Computed properties of Au2CuInBi (P3m1)

This crystal was derived from Au2CuInSb (P3m1; itself made from Au3In2 by substitution) by replacing Sb by Bi.

The geometry is from r2SCAN (VASP, 500 eV cutoff) under symmetry constraints. Values from PBE (VASP) and the machine-learned potential PET-OMAD-S follow a separate relaxation.

Computing times, on virtual CPUs of a shared server
Method | k-points | One run
r2SCAN (VASP) | 10×10×7 | not given
r2SCAN (GPAW) | 10×10×7 | 2.4 min on 8 CPUs
PBE (VASP) | 10×10×7 | not given
SCAN (VASP) | 10×10×7 | not given
PET-OMAD-S | n/a | under 1 s on 1 CPU
One run is the wall time to compute the 5-atom cell from scratch, at fixed geometry with those k-points, plus any analysis of its bands, orbitals and charges, which differs between methods.

A machine-learned potential finds that this structure, once disturbed, distorts and gains at least 12 meV per atom. The density of states is a broadened average over interpolated bands, and can be 20% or more from the value at the Fermi level itself.

{"space_group": "P3m1 (No. 156)", "abc_angstrom": [4.561, 4.561, 5.865], "angles": [90, 90, 120], "sites": [["Cu", "1b", 0.3333, 0.6667, 0.3477], ["In", "1a", 0, 0, 0.5057], ["Bi", "1b", 0.3333, 0.6667, 0.8433], ["Au", "1a", 0, 0, 0.0245], ["Au", "1c", 0.6667, 0.3333, 0.2787]]}

At 0 K, PET-OMAD-S finds a vibration that is very soft or unstable.

Method | Formation energy (eV/atom) | Volume per atom (Å³) | Bulk modulus (GPa) | Density of states at E_F (states/eV per atom)
r2SCAN | 0.005 | 21.13 | n/a | 0.35
PBE | −0.006 | 21.83 | n/a | 0.38
PET-OMAD-S | −0.007 | 20.43 | 89 | n/a

It has no band gap in r2SCAN.